Relaxed structures: NaYS2

The amount of Cd in NaYS2 was varied, by putting it in place of one Na atom in cells of 28 and 16 atoms. In each cell the atoms and the lattice relaxed.

NaYS2 (R-3m), relaxed in LDA (CP2K):
{"group": "R-3m", "cell": {"a": 3.891, "c": 19.458}, "sites": [["Na", "3a", 0, 0, 0], ["S", "6c", 0, 0, 0.243], ["Y", "3b", 0, 0, 0.5]]}

Cd substituting for Na in NaYS2 (R-3m), 14.3% Cd, relaxed in r2SCAN (VASP):
{"group": "R-3", "cell": {"a": 10.461, "c": 19.841}, "sites": [["Cd", "3a", 0, 0, 0], ["Na", "18f", 0.0478, 0.2399, 0.6665], ["S", "6c", 0, 0, 0.2453], ["S", "18f", 0.0459, 0.2379, 0.4233], ["S", "18f", 0.0464, 0.2312, 0.9106], ["Y", "3b", 0, 0, 0.5], ["Y", "18f", 0.0479, 0.2387, 0.1691]]}

Cd substituting for Na in NaYS2 (R-3m), 14.3% Cd, relaxed in PBEsol (GPAW):
{"group": "R-3", "cell": {"a": 10.348, "c": 19.706}, "sites": [["Cd", "3a", 0, 0, 0], ["Na", "18f", 0.048, 0.2393, 0.6661], ["S", "6c", 0, 0, 0.2452], ["S", "18f", 0.0457, 0.2298, 0.9108], ["S", "18f", 0.046, 0.2381, 0.4236], ["Y", "3b", 0, 0, 0.5], ["Y", "18f", 0.0473, 0.2386, 0.1693]]}

Cd substituting for Na in NaYS2 (R-3m), 14.3% Cd, relaxed in LDA (CP2K):
{"group": "R-3", "cell": {"a": 10.239, "c": 19.483}, "sites": [["Cd", "3a", 0, 0, 0], ["Na", "18f", 0.0483, 0.8084, 0.6658], ["S", "6c", 0, 0, 0.2456], ["S", "18f", 0.0453, 0.8075, 0.4233], ["S", "18f", 0.0462, 0.8155, 0.9106], ["Y", "3b", 0, 0, 0.5], ["Y", "18f", 0.0477, 0.809, 0.1696]]}

Cd substituting for Na in NaYS2 (R-3m), 25% Cd, spin-polarized, relaxed in r2SCAN (VASP):
{"group": "R-3m", "cell": {"a": 7.906, "c": 20.074}, "sites": [["Cd", "3a", 0, 0, 0], ["Na", "9e", 0, 0.5, 0], ["S", "6c", 0, 0, 0.2432], ["S", "18h", 0.0024, 0.5012, 0.757], ["Y", "3b", 0, 0, 0.5], ["Y", "9d", 0, 0.5, 0.5]]}

Cd substituting for Na in NaYS2 (R-3m), 25% Cd, spin-polarized, relaxed in PBEsol (GPAW):
{"group": "R-3m", "cell": {"a": 7.803, "c": 19.85}, "sites": [["Cd", "3a", 0, 0, 0], ["Na", "9e", 0, 0.5, 0], ["S", "6c", 0, 0, 0.2433], ["S", "18h", 0.0041, 0.502, 0.7561], ["Y", "3b", 0, 0, 0.5], ["Y", "9d", 0, 0.5, 0.5]]}

Cd substituting for Na in NaYS2 (R-3m), 25% Cd, spin-polarized, relaxed in LDA (CP2K):
{"group": "R-3m", "cell": {"a": 7.722, "c": 19.659}, "sites": [["Cd", "3a", 0, 0, 0], ["Na", "9e", 0, 0.5, 0], ["S", "6c", 0, 0, 0.2435], ["S", "18h", 0.003, 0.5015, 0.7562], ["Y", "3b", 0, 0, 0.5], ["Y", "9d", 0, 0.5, 0.5]]}
